Relaxed structures: SrAu6Si

Films of SrAu6Si with (10-10) faces were cut to different thicknesses. Each has the bulk's composition, and bare surfaces. Indices refer to the conventional cell of the ordered crystal (R-3m). The in-plane lattice was held at the bulk's, and all atoms relaxed.

SrAu6Si (R-3m), relaxed in PBEsol:
{"group": "R-3m", "cell": {"a": 6.703, "c": 12.956}, "sites": [["Au", "18h", 0.0631, 0.5315, 0.8979], ["Si", "3b", 0, 0, 0.5], ["Sr", "3a", 0, 0, 0]]}

The (10-10) surface of SrAu6Si (R-3m), 3.9 Å film, relaxed in r2SCAN:
16
Lattice="6.7274 0 0 0 13.2015 0 0 0 16.5036" pbc="T T F"
Au 0 7.36 6.583
Au 1.933 9.221 6.755
Au 4.794 9.221 6.755
Au 0 4.737 7.066
Sr 3.364 4.112 7.316
Au 1.372 11.871 8.127
Au 5.355 11.871 8.127
Si 3.364 10.539 8.236
Si 0 2.663 8.268
Au 1.992 1.331 8.377
Au 4.736 1.331 8.377
Sr 0 9.089 9.187
Au 3.364 8.464 9.437
Au 1.431 3.981 9.748
Au 5.297 3.981 9.748
Au 3.364 5.841 9.92

The (10-10) surface of SrAu6Si (R-3m), 3.9 Å film, relaxed in PBEsol:
16
Lattice="6.7025 0 0 0 12.9565 0 0 0 16.5036" pbc="T T F"
Au 0 7.258 6.566
Au 1.927 9.09 6.785
Au 4.776 9.09 6.785
Au 0 4.684 7.141
Sr 3.351 4.099 7.329
Au 1.347 11.658 8.097
Au 5.356 11.658 8.097
Si 0 2.558 8.227
Si 3.351 10.399 8.276
Au 2.005 1.299 8.407
Au 4.698 1.299 8.407
Sr 0 8.858 9.175
Au 3.351 8.273 9.363
Au 1.424 3.867 9.719
Au 5.278 3.867 9.719
Au 3.351 5.698 9.938

The (10-10) surface of SrAu6Si (R-3m), 5.8 Å film, relaxed in r2SCAN:
24
Lattice="6.7274 0 0 0 13.2015 0 0 0 18.4384" pbc="T T F"
Au 1.421 9.096 6.62
Au 5.306 9.096 6.62
Au 0 6.718 6.943
Si 3.364 10.283 7.665
Au 1.44 11.737 7.707
Au 5.287 11.737 7.707
Sr 3.364 4.659 7.892
Au 1.997 1.194 8.171
Au 4.73 1.194 8.171
Au 3.364 7.71 8.32
Au 0 4.612 8.589
Si 0 2.2 9.219
Sr 0 8.801 9.219
Au 0 12.99 9.849
Au 3.364 9.892 10.119
Au 1.997 3.206 10.267
Au 4.73 3.206 10.267
Sr 3.364 12.943 10.547
Au 1.44 5.865 10.732
Au 5.287 5.865 10.732
Si 3.364 7.319 10.774
Au 0 10.884 11.496
Au 1.421 8.506 11.818
Au 5.306 8.506 11.818

The (10-10) surface of SrAu6Si (R-3m), 5.8 Å film, relaxed in PBEsol:
24
Lattice="6.7025 0 0 0 12.9565 0 0 0 18.4384" pbc="T T F"
Au 1.41 8.89 6.63
Au 5.293 8.89 6.63
Au 0 6.561 6.944
Si 3.351 10.06 7.646
Au 1.424 11.485 7.726
Au 5.279 11.485 7.726
Sr 3.351 4.536 7.875
Au 1.998 1.162 8.183
Au 4.704 1.162 8.183
Au 3.351 7.547 8.326
Au 0 4.535 8.632
Si 0 2.159 9.219
Sr 0 8.638 9.219
Au 0 12.74 9.806
Au 3.351 9.729 10.113
Au 1.998 3.157 10.256
Au 4.704 3.157 10.256
Sr 3.351 12.739 10.564
Au 1.424 5.79 10.712
Au 5.279 5.79 10.712
Si 3.351 7.215 10.793
Au 0 10.714 11.495
Au 1.41 8.385 11.808
Au 5.293 8.385 11.808

The (10-10) surface of SrAu6Si (R-3m), 7.7 Å film, relaxed in r2SCAN:
32
Lattice="6.7274 0 0 0 13.2015 0 0 0 20.3732" pbc="T T F"
Au 1.406 8.878 7.005
Au 5.321 8.878 7.005
Au 0 6.634 7.532
Sr 3.364 4.135 7.802
Au 1.479 11.563 7.805
Au 5.248 11.563 7.805
Si 3.364 10.033 8.007
Au 2.001 1.076 8.214
Au 4.726 1.076 8.214
Au 0 3.998 8.291
Au 3.364 7.43 8.479
Si 0 1.87 9.365
Au 1.431 5.868 9.832
Au 5.297 5.868 9.832
Sr 0 9.277 9.796
Au 0 12.489 9.964
Au 3.364 9.513 10.409
Au 1.933 2.933 10.542
Au 4.795 2.933 10.542
Sr 3.364 12.725 10.577
Si 3.364 6.931 11.009
Au 0 1.371 11.894
Au 3.364 4.803 12.082
Au 1.363 7.725 12.159
Au 5.365 7.725 12.159
Si 0 11.969 12.366
Sr 0 4.666 12.571
Au 1.884 10.44 12.568
Au 4.843 10.44 12.568
Au 3.364 2.167 12.841
Au 1.958 13.124 13.368
Au 4.77 13.124 13.368

The (10-10) surface of SrAu6Si (R-3m), 7.7 Å film, relaxed in PBEsol:
32
Lattice="6.7025 0 0 0 12.9565 0 0 0 20.3732" pbc="T T F"
Au 1.387 8.729 7.01
Au 5.316 8.729 7.01
Au 0 6.495 7.57
Sr 3.351 4.089 7.789
Au 1.449 11.385 7.827
Au 5.254 11.385 7.827
Si 3.351 9.892 7.957
Au 1.995 1.106 8.218
Au 4.707 1.106 8.218
Au 0 3.862 8.331
Au 3.351 7.295 8.433
Si 0 1.751 9.436
Au 1.427 5.743 9.838
Au 5.276 5.743 9.838
Sr 0 9.046 9.794
Au 0 12.213 10.021
Au 3.351 9.381 10.353
Au 1.925 2.894 10.535
Au 4.778 2.894 10.535
Sr 3.351 12.548 10.579
Si 3.351 6.886 10.937
Au 0 1.343 11.94
Au 3.351 4.775 12.042
Au 1.356 7.531 12.155
Au 5.346 7.531 12.155
Si 0 11.702 12.417
Au 1.903 10.209 12.546
Au 4.8 10.209 12.546
Sr 0 4.548 12.584
Au 3.351 2.143 12.804
Au 1.964 12.865 13.363
Au 4.738 12.865 13.363

The (10-10) surface of SrAu6Si (R-3m), 9.7 Å film, relaxed in r2SCAN:
40
Lattice="6.7274 0 0 0 13.2015 0 0 0 22.3081" pbc="T T F"
Au 1.366 8.509 6.837
Au 5.361 8.509 6.837
Si 3.364 9.785 7.316
Au 0 6.253 7.51
Sr 3.364 4.191 7.817
Au 1.4 11.201 7.927
Au 5.328 11.201 7.927
Au 1.998 0.681 8.357
Au 4.73 0.681 8.357
Au 0 3.729 8.49
Au 3.364 7.511 8.745
Si 0 1.468 9.563
Sr 0 8.806 9.696
Au 3.364 10.161 9.729
Au 1.426 5.734 9.958
Au 5.301 5.734 9.958
Au 0 12.146 10.213
Au 1.954 2.839 10.323
Au 4.774 2.839 10.323
Sr 3.364 0 11.154
Si 3.364 6.601 11.154
Au 1.954 10.363 11.985
Au 4.774 10.363 11.985
Au 0 1.056 12.095
Au 1.426 7.468 12.35
Au 5.301 7.468 12.35
Au 3.364 3.04 12.579
Sr 0 4.396 12.612
Si 0 11.734 12.746
Au 3.364 5.691 13.563
Au 0 9.472 13.818
Au 1.998 12.52 13.951
Au 4.73 12.52 13.951
Au 1.4 2.001 14.381
Au 5.328 2.001 14.381
Sr 3.364 9.01 14.491
Au 0 6.949 14.798
Si 3.364 3.416 14.992
Au 1.366 4.693 15.471
Au 5.361 4.693 15.471

The (10-10) surface of SrAu6Si (R-3m), 9.7 Å film, relaxed in PBEsol:
40
Lattice="6.7025 0 0 0 12.9565 0 0 0 22.3081" pbc="T T F"
Au 1.359 8.369 6.87
Au 5.343 8.369 6.87
Si 3.351 9.648 7.297
Au 0 6.145 7.556
Sr 3.351 4.061 7.841
Au 1.392 11.024 7.943
Au 5.31 11.024 7.943
Au 1.999 0.721 8.369
Au 4.704 0.721 8.369
Au 0 3.628 8.51
Au 3.351 7.34 8.71
Si 0 1.409 9.589
Sr 0 8.635 9.698
Au 3.351 9.966 9.707
Au 1.422 5.627 9.958
Au 5.28 5.627 9.958
Au 0 11.9 10.219
Au 1.943 2.8 10.361
Au 4.759 2.8 10.361
Sr 3.351 0 11.154
Si 3.351 6.478 11.154
Au 1.943 10.157 11.947
Au 4.759 10.157 11.947
Au 0 1.056 12.089
Au 1.422 7.33 12.35
Au 5.28 7.33 12.35
Au 3.351 2.991 12.601
Sr 0 4.322 12.61
Si 0 11.548 12.719
Au 3.351 5.617 13.598
Au 0 9.329 13.798
Au 1.999 12.236 13.939
Au 4.704 12.236 13.939
Au 1.392 1.933 14.365
Au 5.31 1.933 14.365
Sr 3.351 8.896 14.467
Au 0 6.811 14.752
Si 3.351 3.309 15.011
Au 1.359 4.588 15.438
Au 5.343 4.588 15.438
